Computed properties of Co2Ni2AlIn3 (I4mm)

Co2Ni2AlIn3 was modelled from CoNiIn2 (P4/mmm; itself made from CoNiAl2 by substitution) by replacing 25% of the In by Al in an ordered pattern.

Method
PBEsol: plane-wave DFT, gave the structure
PET-OMat-S: machine-learned potential, relaxed for itself
r2SCAN: meta-GGA DFT, at the PBEsol geometry

Computing times, on virtual CPUs of a shared Intel Xeon (Granite Rapids) server
Method | k-points | One run
PBEsol | 8×8×8 | 3.7 min on 2 CPUs
r2SCAN | 8×8×8 | 3.6 min on 2 CPUs
PET-OMat-S | n/a | under 1 s on 1 CPU
One run is the wall time to compute the 8-atom cell from scratch, at fixed geometry with those k-points, plus any analysis of its bands, orbitals and charges, which differs between methods.

The density of states is a broadened average over interpolated bands, and can be 20% or more from the value at the Fermi level itself. The spins were started parallel, and another order may lie lower.

Structure
{"space_group": "I4mm (No. 107)", "abc_angstrom": [4.311, 4.311, 12.067], "angles": [90, 90, 90], "sites": [["Co", "4b", 0, 0.5, 0.4929], ["Ni", "4b", 0, 0.5, 0.2566], ["Al", "2a", 0, 0, 0.3781], ["In", "2a", 0, 0, 0.875], ["In", "2a", 0, 0, 0.1269], ["In", "2a", 0, 0, 0.6211]]}

Properties
Property | PBEsol | PET-OMat-S | r2SCAN
Formation energy (eV/atom) | −0.124 | −0.091 | n/a
Spin moment per atom (μB) | 0.17 | n/a | 0.25
Volume per atom (Å³) | 14.02 | 14.60 | n/a
Bulk modulus (GPa) | n/a | 127 | n/a
Density of states within 0.4 eV of E_F (states/eV per atom) | 0.58 | n/a | 0.43

It has no band gap in PBEsol, and the states at the Fermi level are mainly Co d and Ni d.

Stability
At 0 K, PET-OMat-S finds no imaginary vibration in a supercell of 64 atoms. Its PBEsol energy of mixing from CoNiIn2 and CoNiAl2 in the P4/mmm structure is +44 meV/atom.